Relaxed structures: Zr4Al2CO

One point defect at a time was put into Zr4Al2CO: C vacancy; O vacancy; Al vacancy. The perfect cell has 32 atoms. Its lattice was held, and the atoms relaxed.

A neutral C vacancy in Zr4Al2CO (P-3m1), 32-atom cell, relaxed in PBEsol (VASP):
{"group": "P-3m1", "cell": {"a": 6.494, "c": 14.379}, "sites": [["Al", "2d", "1/3", "2/3", 0.2466], ["Al", "6i", 0.166, 0.3321, 0.7528], ["C", "3f", 0, 0.5, 0.5], ["O", "1a", 0, 0, 0], ["O", "3e", 0, 0.5, 0], ["Zr", "2d", "1/3", "2/3", 0.5889], ["Zr", "2d", "1/3", "2/3", 0.9105], ["Zr", "6i", 0.1667, 0.3333, 0.09], ["Zr", "6i", 0.1717, 0.3434, 0.4096]]}

A neutral O vacancy in Zr4Al2CO (P-3m1), 32-atom cell, relaxed in PBEsol (VASP):
{"group": "P-3m1", "cell": {"a": 6.494, "c": 14.379}, "sites": [["Al", "2d", "1/3", "2/3", 0.248], ["Al", "6i", 0.1667, 0.3333, 0.7525], ["C", "1b", 0, 0, 0.5], ["C", "3f", 0, 0.5, 0.5], ["O", "3e", 0, 0.5, 0], ["Zr", "2d", "1/3", "2/3", 0.5882], ["Zr", "2d", "1/3", "2/3", 0.9112], ["Zr", "6i", 0.1666, 0.3332, 0.4113], ["Zr", "6i", 0.1688, 0.3376, 0.0893]]}

A neutral Al vacancy in Zr4Al2CO (P-3m1), 32-atom cell, relaxed in PBEsol (VASP):
{"group": "P3m1", "cell": {"a": 6.494, "c": 14.379}, "sites": [["Al", "1c", "2/3", "1/3", 0.2464], ["Al", "3d", 0.1618, 0.3235, 0.247], ["Al", "3d", 0.5009, 0.0018, 0.754], ["C", "1b", "1/3", "2/3", 0.5017], ["C", "3d", 0.3337, 0.1669, 0.502], ["O", "1b", "1/3", "2/3", 0.9931], ["O", "3d", 0.3455, 0.1727, 0.9996], ["Zr", "1a", 0, 0, 0.0844], ["Zr", "1a", 0, 0, 0.414], ["Zr", "1c", "2/3", "1/3", 0.5903], ["Zr", "1c", "2/3", "1/3", 0.9076], ["Zr", "3d", 0.0036, 0.5018, 0.0891], ["Zr", "3d", 0.1638, 0.3277, 0.9097], ["Zr", "3d", 0.1679, 0.3358, 0.5896], ["Zr", "3d", 0.5004, 0.0008, 0.4122]]}
